Relaxed structures: Bi2SbTe3

In Bi2SbTe3, every Te atom was replaced by S or Se. Each began in the structure of Bi2SbTe3, and the atoms and the lattice relaxed within its symmetry.

Bi2SbSe3 (P-3m1), relaxed in LDA (VASP):
{"group": "P-3m1", "cell": {"a": 4.493, "c": 8.868}, "sites": [["Bi", "2d", "1/3", "2/3", 0.173], ["Sb", "1b", 0, 0, 0.5], ["Se", "1a", 0, 0, 0], ["Se", "2d", "1/3", "2/3", 0.6605]]}

Bi2SbSe3 (P-3m1), held on the lattice of Bi2SbTe3, relaxed in LDA (VASP):
{"group": "P-3m1", "cell": {"a": 4.716, "c": 9.579}, "sites": [["Bi", "2d", "1/3", "2/3", 0.1762], ["Sb", "1b", 0, 0, 0.5], ["Se", "1a", 0, 0, 0], ["Se", "2d", "1/3", "2/3", 0.6629]]}
